Relaxed structures: CaLa2CSn

In CaLa2CSn, a fraction x of the Ca atoms was replaced by Sr. Every composition used one cell of 10 atoms with 2 of these sites, and the atoms and the lattice relaxed.

CaLa2CSn (P4/mmm), relaxed in HISS:
{"group": "P4/mmm", "cell": {"a": 5.225, "c": 5.028}, "sites": [["C", "1b", 0, 0, 0.5], ["Ca", "1a", 0, 0, 0], ["La", "2e", 0, 0.5, 0.5], ["Sn", "1c", 0.5, 0.5, 0]]}

SrCaLa4C2Sn2 (I4/mmm), relaxed in PBEsol:
{"group": "I4/mmm", "cell": {"a": 7.255, "c": 10.265}, "sites": [["C", "4e", 0, 0, 0.2569], ["Ca", "2b", 0, 0, 0.5], ["La", "8f", 0.25, 0.25, 0.25], ["Sn", "4c", 0, 0.5, 0], ["Sr", "2a", 0, 0, 0]]}

SrCaLa4C2Sn2 (I4/mmm), relaxed in HSE06:
{"group": "I4/mmm", "cell": {"a": 7.376, "c": 10.349}, "sites": [["C", "4e", 0, 0, 0.2563], ["Ca", "2b", 0, 0, 0.5], ["La", "8f", 0.25, 0.25, 0.25], ["Sn", "4c", 0, 0.5, 0], ["Sr", "2a", 0, 0, 0]]}

SrCaLa4C2Sn2 (I4/mmm), relaxed in HISS:
{"group": "I4/mmm", "cell": {"a": 7.39, "c": 10.331}, "sites": [["C", "4e", 0, 0, 0.2562], ["Ca", "2b", 0, 0, 0.5], ["La", "8f", 0.25, 0.25, 0.25], ["Sn", "4c", 0, 0.5, 0], ["Sr", "2a", 0, 0, 0]]}

SrLa2CSn (P4/mmm), relaxed in r2SCAN:
{"group": "P4/mmm", "cell": {"a": 5.21, "c": 5.344}, "sites": [["C", "1b", 0, 0, 0.5], ["La", "2e", 0, 0.5, 0.5], ["Sn", "1c", 0.5, 0.5, 0], ["Sr", "1a", 0, 0, 0]]}

SrLa2CSn (P4/mmm), relaxed in PBEsol:
{"group": "P4/mmm", "cell": {"a": 5.132, "c": 5.276}, "sites": [["C", "1b", 0, 0, 0.5], ["La", "2e", 0, 0.5, 0.5], ["Sn", "1c", 0.5, 0.5, 0], ["Sr", "1a", 0, 0, 0]]}

SrLa2CSn (P4/mmm), relaxed in HSE06:
{"group": "P4/mmm", "cell": {"a": 5.219, "c": 5.319}, "sites": [["C", "1b", 0, 0, 0.5], ["La", "2e", 0, 0.5, 0.5], ["Sn", "1c", 0.5, 0.5, 0], ["Sr", "1a", 0, 0, 0]]}

SrLa2CSn (P4/mmm), relaxed in HISS:
{"group": "P4/mmm", "cell": {"a": 5.228, "c": 5.308}, "sites": [["C", "1b", 0, 0, 0.5], ["La", "2e", 0, 0.5, 0.5], ["Sn", "1c", 0.5, 0.5, 0], ["Sr", "1a", 0, 0, 0]]}
